Relaxed structures: Ga4AlP2As3

Biaxial strain was applied to Ga4AlP2As3 in the (0001) plane. Positive strain is tensile. Indices refer to the conventional cell of the ordered crystal (R3m). The atoms and the rest of the lattice relaxed, so that the only stress is the imposed one.

Ga4AlP2As3 (R3m), -0.75% biaxial strain in the (0001) plane, relaxed in PBEsol (Quantum ESPRESSO):
{"group": "R3m", "cell": {"a": 3.914, "c": 48.452}, "sites": [["Al", "3a", 0, 0, 0.6009], ["As", "3a", 0, 0, 0.0492], ["As", "3a", 0, 0, 0.2497], ["As", "3a", 0, 0, 0.4506], ["Ga", "3a", 0, 0, 0.1991], ["Ga", "3a", 0, 0, 0.4002], ["Ga", "3a", 0, 0, 0.8017], ["Ga", "3a", 0, 0, 0.9987], ["P", "3a", 0, 0, 0.6497], ["P", "3a", 0, 0, 0.8503]]}

Ga4AlP2As3 (R3m), -1.5% biaxial strain in the (0001) plane, relaxed in PBEsol (Quantum ESPRESSO):
{"group": "R3m", "cell": {"a": 3.885, "c": 48.627}, "sites": [["Al", "3a", 0, 0, 0.601], ["As", "3a", 0, 0, 0.0491], ["As", "3a", 0, 0, 0.2496], ["As", "3a", 0, 0, 0.4505], ["Ga", "3a", 0, 0, 0.1992], ["Ga", "3a", 0, 0, 0.4003], ["Ga", "3a", 0, 0, 0.8018], ["Ga", "3a", 0, 0, 0.9988], ["P", "3a", 0, 0, 0.6496], ["P", "3a", 0, 0, 0.8502]]}

Ga4AlP2As3 (R3m), -2.25% biaxial strain in the (0001) plane, relaxed in PBEsol (Quantum ESPRESSO):
{"group": "R3m", "cell": {"a": 3.855, "c": 48.815}, "sites": [["Al", "3a", 0, 0, 0.6011], ["As", "3a", 0, 0, 0.0489], ["As", "3a", 0, 0, 0.2494], ["As", "3a", 0, 0, 0.4504], ["Ga", "3a", 0, 0, 0.1993], ["Ga", "3a", 0, 0, 0.4004], ["Ga", "3a", 0, 0, 0.802], ["Ga", "3a", 0, 0, 0.9989], ["P", "3a", 0, 0, 0.6495], ["P", "3a", 0, 0, 0.8501]]}

Ga4AlP2As3 (R3m), -2.25% biaxial strain in the (0001) plane, other dimensions held, relaxed in PBEsol (Quantum ESPRESSO):
{"group": "R3m", "cell": {"a": 3.855, "c": 48.293}, "sites": [["Al", "3a", 0, 0, 0.601], ["As", "3a", 0, 0, 0.049], ["As", "3a", 0, 0, 0.2495], ["As", "3a", 0, 0, 0.4505], ["Ga", "3a", 0, 0, 0.1992], ["Ga", "3a", 0, 0, 0.4003], ["Ga", "3a", 0, 0, 0.8018], ["Ga", "3a", 0, 0, 0.9988], ["P", "3a", 0, 0, 0.6496], ["P", "3a", 0, 0, 0.8502]]}
